Relaxed structures: Fe2Co4CGe2

The outermost plane of Co on both faces of a (101) film of Fe2Co4CGe2 was replaced by Rh, Ir or Pt. The film has 27 atoms in its cell. They relaxed, at the in-plane lattice that an earlier step gave it.

A (101) film of Fe2Co4CGe2, about 12 Å thick ({111} on the underlying cubic axes), spin-polarized, relaxed in PBEsol (doubtful):
27
Lattice="5.083 -0.0002 0 -2.4951 4.3751 0 0 0 23.4104" pbc="T T F"
Fe 3.743 2.135 6.407
Ge 2.455 4.299 6.379
Co 1.052 2.13 6.609
Co -0.127 4.196 6.609
C 2.452 1.398 7.53
Co 3.817 0.685 8.575
Ge -0.062 2.864 8.643
Co 2.533 2.937 8.575
Fe 1.201 0.685 8.684
Fe 1.188 3.577 10.594
Co -0.132 1.328 10.666
Ge 2.456 1.401 10.662
Co -1.419 3.585 10.666
C -0.093 2.846 11.705
Co 1.233 2.107 12.745
Ge 2.44 4.291 12.748
Co -0.054 4.363 12.745
Fe 3.708 2.115 12.817
Fe 1.108 0.632 14.726
Co 3.574 0.631 14.836
Ge -0.125 2.828 14.767
Co 2.363 2.755 14.836
C 2.444 4.293 15.88
Co -0.06 1.496 16.801
Co -1.238 3.562 16.801
Ge 2.442 1.392 17.031
Fe 1.153 3.557 17.003

A (101) film of Fe2Co4CGe2, about 12 Å thick ({111} on the underlying cubic axes), with Rh for the outermost Co, spin-polarized, relaxed in PBEsol:
27
Lattice="5.083 -0.0002 0 -2.4951 4.3751 0 0 0 23.6547" pbc="T T F"
Fe 3.311 1.888 6.144
Ge 2.071 4.08 6.239
Rh 0.701 1.881 6.66
Rh -0.519 4.021 6.66
C 2.386 1.36 7.65
Co 3.827 0.681 8.571
Co 2.535 2.947 8.571
Ge -0.145 2.816 8.815
Fe 1.216 0.693 8.933
Fe 1.134 3.546 10.613
Co -0.206 1.296 10.826
Ge 2.461 1.404 10.803
Co -1.485 3.538 10.826
C -0.093 2.846 11.827
Co 2.515 0.021 12.829
Co 1.298 2.154 12.829
Ge 2.435 4.288 12.852
Fe 3.762 2.146 13.042
Fe 1.093 0.623 14.722
Ge -0.041 2.875 14.839
Co 3.564 0.635 15.084
Co 2.361 2.744 15.084
C 2.511 4.331 16.005
Rh 0.333 1.67 16.995
Rh -0.888 3.811 16.995
Ge 2.826 1.611 17.416
Fe 1.585 3.803 17.511

A (101) film of Fe2Co4CGe2, about 12 Å thick ({111} on the underlying cubic axes), with Rh for the outermost Co, spin-polarized, relaxed in r2SCAN (doubtful):
27
Lattice="5.083 -0.0002 0 -2.4951 4.3751 0 0 0 23.6547" pbc="T T F"
Fe 2.991 1.706 5.914
Ge 1.787 3.918 5.956
Rh 0.391 1.7 6.505
Rh -0.832 3.846 6.505
C 2.082 1.187 7.461
Co 3.554 0.558 8.413
Co 2.29 2.775 8.413
Ge -0.434 2.652 8.665
Fe 0.951 0.542 8.943
Fe 1.027 3.485 10.361
Ge 2.354 1.342 10.675
Co -0.362 1.238 10.921
Co -1.614 3.433 10.921
C -0.093 2.846 11.827
Co 2.67 0.078 12.734
Co 1.427 2.258 12.734
Ge 2.542 4.349 12.98
Fe -1.213 2.207 13.294
Fe 1.357 0.774 14.711
Ge 0.247 3.04 14.99
Co 3.837 0.758 15.242
Co 2.606 2.916 15.242
C 0.226 0.129 16.194
Rh 0.646 1.846 17.15
Rh -0.578 3.991 17.15
Ge 3.11 1.773 17.699
Fe 1.905 3.985 17.741

A (101) film of Fe2Co4CGe2, about 12 Å thick ({111} on the underlying cubic axes), with Ir for the outermost Co, spin-polarized, relaxed in PBEsol:
27
Lattice="5.083 -0.0002 0 -2.4951 4.3751 0 0 0 23.6547" pbc="T T F"
Fe 3.283 1.872 6.089
Ge 2.075 4.083 6.198
Ir 0.687 1.885 6.647
Ir -0.523 4.006 6.647
C 2.397 1.367 7.639
Co 3.821 0.678 8.588
Co 2.529 2.944 8.588
Fe 1.2 0.684 8.896
Ge -0.147 2.815 8.85
Fe 1.145 3.552 10.633
Co -0.194 1.298 10.822
Ge 2.454 1.4 10.785
Co -1.476 3.547 10.822
C -0.093 2.846 11.827
Co 2.503 0.018 12.833
Co 1.29 2.145 12.833
Ge 2.442 4.292 12.87
Fe 3.752 2.14 13.022
Fe 1.108 0.632 14.759
Ge -0.04 2.876 14.805
Co 3.57 0.638 15.067
Co 2.367 2.748 15.067
C 2.499 4.324 16.016
Ir 0.336 1.685 17.007
Ir -0.873 3.806 17.007
Ge 2.821 1.609 17.457
Fe 1.614 3.819 17.566

A (101) film of Fe2Co4CGe2, about 12 Å thick ({111} on the underlying cubic axes), with Ir for the outermost Co, spin-polarized, relaxed in r2SCAN (doubtful):
27
Lattice="5.083 -0.0002 0 -2.4951 4.3751 0 0 0 23.6547" pbc="T T F"
Fe 3.007 1.715 5.823
Ge 1.854 3.956 5.809
Ir 0.427 1.731 6.463
Ir -0.788 3.861 6.463
C 2.13 1.215 7.419
Co 3.558 0.565 8.449
Co 2.298 2.774 8.449
Ge -0.42 2.659 8.661
Fe 0.948 0.54 8.919
Fe 1.031 3.487 10.374
Ge 2.356 1.343 10.675
Co -0.354 1.24 10.917
Co -1.608 3.439 10.917
C -0.093 2.846 11.827
Co 2.662 0.076 12.738
Co 1.421 2.252 12.738
Ge 2.541 4.348 12.98
Fe -1.217 2.205 13.281
Fe 1.361 0.776 14.736
Ge 0.233 3.032 14.993
Co 3.834 0.751 15.205
Co 2.598 2.917 15.205
C 0.178 0.102 16.235
Ir 0.602 1.831 17.191
Ir -0.613 3.961 17.191
Ge 3.043 1.735 17.846
Fe 1.89 3.977 17.832

A (101) film of Fe2Co4CGe2, about 12 Å thick ({111} on the underlying cubic axes), with Pt for the outermost Co, spin-polarized, relaxed in PBEsol:
27
Lattice="5.083 -0.0002 0 -2.4951 4.3751 0 0 0 23.6547" pbc="T T F"
Pt 1.274 2.191 6.192
Pt 0.039 4.356 6.192
Ge 2.56 4.359 6.304
Fe -1.164 2.235 6.775
C 2.516 1.435 7.634
Fe 1.12 0.639 8.583
Co 3.726 0.623 8.78
Ge -0.038 2.877 8.819
Co 2.433 2.889 8.78
Co -0.043 1.374 10.716
Co -1.335 3.639 10.716
Ge 2.44 1.392 10.76
Fe 1.275 3.626 10.864
C -0.093 2.846 11.827
Fe 3.622 2.065 12.79
Co 1.148 2.053 12.938
Co -0.144 4.318 12.938
Ge 2.456 4.3 12.894
Ge -0.148 2.814 14.836
Co 3.666 0.694 14.875
Co 2.463 2.802 14.875
Fe 1.189 0.678 15.072
C 2.38 4.256 16.02
Fe 0.977 3.456 16.879
Ge 2.336 1.332 17.35
Pt -0.226 1.336 17.463
Pt -1.46 3.5 17.463
